Computed properties of Cu5AlP (P4/mmm)

The starting structure is a calculated one from the Alexandria database (agm002135111).

Method
Our DFT code relaxed the cell in r2SCAN, with our DFT code's soft PAW datasets, plane waves to 500 eV, Gaussian smearing of 0.1 eV. A copy was also relaxed with PBEsol (our DFT code) and the machine-learned potential MACE-MPA-0.

Computing times, on virtual CPUs of a shared AMD EPYC server
Method | k-points | One run
r2SCAN (our DFT code) | 9×9×6 | 42 s on 1 CPU
r2SCAN (VASP) | 9×9×6 | not given
PBEsol (our DFT code) | 9×9×6 | 29 s on 1 CPU
rSCAN (VASP) | 9×9×6 | not given
mBEEF (VASP) | 9×9×6 | not given
HSE06 (our DFT code) | 7×7×5 | 38 s on 4 CPUs
MACE-MPA-0 | n/a | under 1 s on 1 CPU
One run is the wall time to compute the 7-atom cell from scratch, at fixed geometry with those k-points, plus any analysis of its bands, orbitals and charges, which differs between methods.

The formation energy's elemental references include orthorhombic P. The resistivity is only the part that phonons cause in a perfect, ordered crystal, by the Boltzmann equation with harmonic phonons and no thermal expansion. In tests, half of 74 compounds measured 1.1 to 2 times r2SCAN's value, or 1.2 to 2.1 times PBEsol's, in part from their defects. A quarter measured more, carbides often several times as much, and a few about a third less than was computed. The mean over directions is the inverse of the mean conductivity, and is near a polycrystal's value.

Structure
The crystal is tetragonal (P4/mmm). Its primitive cell in fractional coordinates:
a, b, c = 3.79, 3.79, 6.192 Å; α, β, γ = 90°, 90°, 90°
Al 0.5 0.5 0
P 0 0 0.5
Cu 0 0 0
Cu 0 0.5 0.2803
Cu 0 0.5 0.7197
Cu 0.5 0 0.2803
Cu 0.5 0 0.7197

Properties
Property | Method and value
Formation energy (eV/atom) | r2SCAN gives −0.124, PBEsol gives −0.127, MACE-MPA-0 gives −0.098
Volume per atom (Å³) | r2SCAN gives 12.70, PBEsol gives 12.53, MACE-MPA-0 gives 13.08
Resistivity from phonons at 300 K (mean over directions), in μΩ cm | PBEsol gives 7.87
Bulk modulus (GPa) | PBEsol gives 145, MACE-MPA-0 gives 114

It has no band gap in r2SCAN. It has none in HSE06 either.

Stability
At 0 K, PBEsol finds no imaginary vibration in a supercell of 224 atoms.